Crystal record: Ru7Co (Pmmm)

Ru7Co was derived from Fe7Co (Pmmm; itself made from Fe by substitution) by replacing Fe by Ru.

We optimised the atoms and lattice with plane-wave PBE in VASP, keeping the symmetry. We then ran r2SCAN (VASP) on the result. For comparison we relaxed it with the machine-learned potential PET-OMat-S.

Computing times, on virtual CPUs of a shared server
Method | k-points | One run
PBE (VASP) | 16×10×4 | 3.3 min on 16 CPUs
r2SCAN (VASP) | 16×10×4 | 18 min on 16 CPUs
PET-OMat-S | n/a | under 1 s on 1 CPU
One run is the wall time to compute the 8-atom cell from scratch, at fixed geometry with those k-points, plus any analysis of its bands, orbitals and charges, which differs between methods.

The density of states is a broadened average over interpolated bands, and can be 20% or more from the value at the Fermi level itself. Bulk Ru7Co was computed with one antiparallel order, which can lower its symmetry. At its relaxed geometry under PBE, the parallel order ends within 15 meV per magnetic atom, so the true order is left open.

The crystal is orthorhombic, Pmmm (No. 47), with a = 2.684 Å, b = 3.766 Å, c = 10.662 Å. Its sites are Ru 2q (0, 0, 0.3796), 2t (1/2, 1/2, 0.2561), 2q (0, 0, 0.1250), 1f (1/2, 1/2, 0); Co 1h (1/2, 1/2, 1/2).

Property | PBE | PET-OMat-S | r2SCAN
Formation energy (eV/atom) | 0.130 | 0.135 | n/a
Spin moment per atom (μB) | 0.14 | n/a | 0.27
Volume per atom (Å³) | 13.47 | 13.46 | n/a
Bulk modulus (GPa) | n/a | 271 | n/a
Density of states at E_F (states/eV per atom) | 1.20 | n/a | 1.06

It has no band gap in PBE, and the states at the Fermi level are mainly Ru d.

At 0 K, PET-OMat-S finds no imaginary vibration in a supercell of 64 atoms. In PBE it is unstable against its elements.